Relaxed structures: Hf3Sn3N8

One point defect at a time was put into Hf3Sn3N8: N vacancy (next to 2 Hf and 2 Sn); N vacancy (next to 3 Hf and 1 Sn); Sn vacancy (6-fold site). The perfect cell has 28 atoms. Its lattice was held, and the atoms relaxed.

A neutral N vacancy (next to 2 Hf and 2 Sn) in Hf3Sn3N8 (R-3m), 28-atom cell, spin-polarized, relaxed in PBEsol (VASP):
27
Lattice="3.1971 -5.5376 0 3.1971 5.5376 0 -3.1971 -1.8459 10.3827" pbc="T T T"
Hf 3.197 -0.038 0.016
N 3.197 1.821 1.141
N 3.197 -3.623 1.237
N 1.703 -1.026 1.255
N 4.692 -1.026 1.255
Sn 0 -0.043 1.962
Sn 3.197 -1.92 2.579
Sn 3.197 1.914 3.202
N 1.686 -2.694 4.003
N 3.197 -0.076 3.978
N 1.511 2.843 4.003
N 0 -0.012 4.074
Hf 1.662 -0.817 5.139
Hf 4.732 -0.817 5.139
Hf 3.197 -3.654 5.242
N 3.197 -1.806 6.333
N 1.702 -4.691 6.429
N 1.495 0.847 6.429
Sn 0 -3.538 7.111
Sn 0 -0.006 7.781
Sn 3.197 -1.857 8.425
N -1.491 -0.906 9.148
N 1.491 -0.906 9.148
N 0 1.704 9.135
N 0 -3.722 9.247
Hf -1.605 0.894 10.356
Hf 1.605 0.894 10.356

A neutral N vacancy (next to 3 Hf and 1 Sn) in Hf3Sn3N8 (R-3m), 28-atom cell, relaxed in PBEsol (VASP):
27
Lattice="3.1971 -5.5376 0 3.1971 5.5376 0 -3.1971 -1.8459 10.3827" pbc="T T T"
N 3.197 -3.572 1.227
N 1.702 -0.983 1.227
N 4.692 -0.983 1.227
Sn 0 0 1.973
Sn 3.197 -1.846 2.644
Sn 3.197 1.846 3.042
N 1.675 -2.725 3.97
N 3.197 -0.088 3.97
N 0 0 4.03
N 1.522 2.813 3.97
Hf 3.197 -3.685 5.178
Hf 1.604 -0.926 5.178
Hf 4.79 -0.926 5.178
N 3.197 -1.846 6.343
N 1.723 -4.687 6.45
N 0 -1.702 6.45
N 1.474 0.851 6.45
Sn 0 -3.692 7.055
Sn 0 0 7.804
Sn 3.197 -1.846 8.438
N 0 -3.692 9.226
N -1.483 -0.856 9.231
N 1.483 -0.856 9.231
N 0 1.712 9.231
Hf -1.544 -4.583 10.355
Hf 1.544 -4.583 10.355
Hf 0 -1.908 10.355

A neutral Sn vacancy (6-fold site) in Hf3Sn3N8 (R-3m), 28-atom cell, spin-polarized, relaxed in PBEsol (VASP):
{"group": "R-3m", "cell": {"a": 6.394, "c": 31.148}, "sites": [["Hf", "18h", 0.0052, 0.5026, 0.747], ["N", "6c", 0, 0, 0.1196], ["N", "6c", 0, 0, 0.3791], ["N", "18h", 0.0038, 0.5019, 0.6196], ["N", "18h", 0.0227, 0.5114, 0.123], ["Sn", "3b", 0, 0, 0.5], ["Sn", "6c", 0, 0, 0.1872], ["Sn", "6c", 0, 0, 0.3127]]}
